Relaxed structures: Cd3Hg2Zn3S8

A uniaxial stress strained Cd3Hg2Zn3S8 along [0001]. Positive strain is tensile. Indices refer to the conventional cell of the ordered crystal (P3m1). The atoms and the rest of the lattice relaxed, so that the only stress is the imposed one.

Cd3Hg2Zn3S8 (P3m1), -0.5% uniaxial strain along [0001], relaxed in r2SCAN (VASP):
{"group": "P3m1", "cell": {"a": 4.024, "c": 26.559}, "sites": [["Cd", "1a", 0, 0, 0.8682], ["Cd", "1b", "1/3", "2/3", 0.2459], ["Cd", "1b", "1/3", "2/3", 0.5107], ["Hg", "1a", 0, 0, 0.3795], ["Hg", "1b", "1/3", "2/3", 0.002], ["S", "1a", 0, 0, 0.4746], ["S", "1a", 0, 0, 0.9632], ["S", "1b", "1/3", "2/3", 0.0974], ["S", "1b", "1/3", "2/3", 0.3409], ["S", "1b", "1/3", "2/3", 0.6061], ["S", "1b", "1/3", "2/3", 0.8324], ["S", "1c", "2/3", "1/3", 0.2099], ["S", "1c", "2/3", "1/3", 0.7198], ["Zn", "1b", "1/3", "2/3", 0.7451], ["Zn", "1c", "2/3", "1/3", 0.1223], ["Zn", "1c", "2/3", "1/3", 0.632]]}

Cd3Hg2Zn3S8 (P3m1), -0.5% uniaxial strain along [0001], relaxed in PBEsol (VASP):
{"group": "P3m1", "cell": {"a": 3.998, "c": 26.325}, "sites": [["Cd", "1a", 0, 0, 0.8682], ["Cd", "1b", "1/3", "2/3", 0.2461], ["Cd", "1b", "1/3", "2/3", 0.5105], ["Hg", "1a", 0, 0, 0.3793], ["Hg", "1b", "1/3", "2/3", 0.0018], ["S", "1a", 0, 0, 0.4746], ["S", "1a", 0, 0, 0.9634], ["S", "1b", "1/3", "2/3", 0.0974], ["S", "1b", "1/3", "2/3", 0.3411], ["S", "1b", "1/3", "2/3", 0.606], ["S", "1b", "1/3", "2/3", 0.8326], ["S", "1c", "2/3", "1/3", 0.2103], ["S", "1c", "2/3", "1/3", 0.7199], ["Zn", "1b", "1/3", "2/3", 0.7449], ["Zn", "1c", "2/3", "1/3", 0.1223], ["Zn", "1c", "2/3", "1/3", 0.6317]]}

Cd3Hg2Zn3S8 (P3m1), -1% uniaxial strain along [0001], relaxed in r2SCAN (VASP):
{"group": "P3m1", "cell": {"a": 4.031, "c": 26.425}, "sites": [["Cd", "1a", 0, 0, 0.868], ["Cd", "1b", "1/3", "2/3", 0.2457], ["Cd", "1b", "1/3", "2/3", 0.5104], ["Hg", "1a", 0, 0, 0.3792], ["Hg", "1b", "1/3", "2/3", 0.0017], ["S", "1a", 0, 0, 0.4748], ["S", "1a", 0, 0, 0.9634], ["S", "1b", "1/3", "2/3", 0.0976], ["S", "1b", "1/3", "2/3", 0.3411], ["S", "1b", "1/3", "2/3", 0.6062], ["S", "1b", "1/3", "2/3", 0.8326], ["S", "1c", "2/3", "1/3", 0.2101], ["S", "1c", "2/3", "1/3", 0.72], ["Zn", "1b", "1/3", "2/3", 0.745], ["Zn", "1c", "2/3", "1/3", 0.1222], ["Zn", "1c", "2/3", "1/3", 0.6319]]}

Cd3Hg2Zn3S8 (P3m1), -1% uniaxial strain along [0001], relaxed in PBEsol (VASP):
{"group": "P3m1", "cell": {"a": 4.005, "c": 26.193}, "sites": [["Cd", "1a", 0, 0, 0.8681], ["Cd", "1b", "1/3", "2/3", 0.2459], ["Cd", "1b", "1/3", "2/3", 0.5103], ["Hg", "1a", 0, 0, 0.3791], ["Hg", "1b", "1/3", "2/3", 0.0015], ["S", "1a", 0, 0, 0.4747], ["S", "1a", 0, 0, 0.9636], ["S", "1b", "1/3", "2/3", 0.0976], ["S", "1b", "1/3", "2/3", 0.3413], ["S", "1b", "1/3", "2/3", 0.6062], ["S", "1b", "1/3", "2/3", 0.8328], ["S", "1c", "2/3", "1/3", 0.2105], ["S", "1c", "2/3", "1/3", 0.7201], ["Zn", "1b", "1/3", "2/3", 0.7447], ["Zn", "1c", "2/3", "1/3", 0.1221], ["Zn", "1c", "2/3", "1/3", 0.6316]]}

Cd3Hg2Zn3S8 (P3m1), -1.5% uniaxial strain along [0001], relaxed in r2SCAN (VASP):
{"group": "P3m1", "cell": {"a": 4.038, "c": 26.292}, "sites": [["Cd", "1a", 0, 0, 0.8678], ["Cd", "1b", "1/3", "2/3", 0.2455], ["Cd", "1b", "1/3", "2/3", 0.5102], ["Hg", "1a", 0, 0, 0.379], ["Hg", "1b", "1/3", "2/3", 0.0015], ["S", "1a", 0, 0, 0.475], ["S", "1a", 0, 0, 0.9636], ["S", "1b", "1/3", "2/3", 0.0977], ["S", "1b", "1/3", "2/3", 0.3412], ["S", "1b", "1/3", "2/3", 0.6064], ["S", "1b", "1/3", "2/3", 0.8328], ["S", "1c", "2/3", "1/3", 0.2103], ["S", "1c", "2/3", "1/3", 0.7202], ["Zn", "1b", "1/3", "2/3", 0.7449], ["Zn", "1c", "2/3", "1/3", 0.1221], ["Zn", "1c", "2/3", "1/3", 0.6318]]}

Cd3Hg2Zn3S8 (P3m1), -1.5% uniaxial strain along [0001], relaxed in PBEsol (VASP):
{"group": "P3m1", "cell": {"a": 4.012, "c": 26.061}, "sites": [["Cd", "1a", 0, 0, 0.8679], ["Cd", "1b", "1/3", "2/3", 0.2457], ["Cd", "1b", "1/3", "2/3", 0.5101], ["Hg", "1a", 0, 0, 0.3788], ["Hg", "1b", "1/3", "2/3", 0.0013], ["S", "1a", 0, 0, 0.4749], ["S", "1a", 0, 0, 0.9637], ["S", "1b", "1/3", "2/3", 0.0977], ["S", "1b", "1/3", "2/3", 0.3414], ["S", "1b", "1/3", "2/3", 0.6064], ["S", "1b", "1/3", "2/3", 0.833], ["S", "1c", "2/3", "1/3", 0.2107], ["S", "1c", "2/3", "1/3", 0.7203], ["Zn", "1b", "1/3", "2/3", 0.7446], ["Zn", "1c", "2/3", "1/3", 0.122], ["Zn", "1c", "2/3", "1/3", 0.6315]]}

Cd3Hg2Zn3S8 (P3m1), -1.5% uniaxial strain along [0001], other dimensions held, relaxed in r2SCAN (VASP):
{"group": "P3m1", "cell": {"a": 4.018, "c": 26.292}, "sites": [["Cd", "1a", 0, 0, 0.8679], ["Cd", "1b", "1/3", "2/3", 0.2457], ["Cd", "1b", "1/3", "2/3", 0.5105], ["Hg", "1a", 0, 0, 0.3793], ["Hg", "1b", "1/3", "2/3", 0.0017], ["S", "1a", 0, 0, 0.4749], ["S", "1a", 0, 0, 0.9634], ["S", "1b", "1/3", "2/3", 0.0977], ["S", "1b", "1/3", "2/3", 0.3411], ["S", "1b", "1/3", "2/3", 0.6064], ["S", "1b", "1/3", "2/3", 0.8325], ["S", "1c", "2/3", "1/3", 0.2101], ["S", "1c", "2/3", "1/3", 0.7201], ["Zn", "1b", "1/3", "2/3", 0.7448], ["Zn", "1c", "2/3", "1/3", 0.1221], ["Zn", "1c", "2/3", "1/3", 0.6318]]}

Cd3Hg2Zn3S8 (P3m1), -1.5% uniaxial strain along [0001], other dimensions held, relaxed in PBEsol (VASP):
{"group": "P3m1", "cell": {"a": 3.991, "c": 26.061}, "sites": [["Cd", "1a", 0, 0, 0.868], ["Cd", "1b", "1/3", "2/3", 0.2458], ["Cd", "1b", "1/3", "2/3", 0.5104], ["Hg", "1a", 0, 0, 0.3791], ["Hg", "1b", "1/3", "2/3", 0.0016], ["S", "1a", 0, 0, 0.4748], ["S", "1a", 0, 0, 0.9635], ["S", "1b", "1/3", "2/3", 0.0977], ["S", "1b", "1/3", "2/3", 0.3413], ["S", "1b", "1/3", "2/3", 0.6064], ["S", "1b", "1/3", "2/3", 0.8327], ["S", "1c", "2/3", "1/3", 0.2104], ["S", "1c", "2/3", "1/3", 0.7202], ["Zn", "1b", "1/3", "2/3", 0.7445], ["Zn", "1c", "2/3", "1/3", 0.122], ["Zn", "1c", "2/3", "1/3", 0.6315]]}
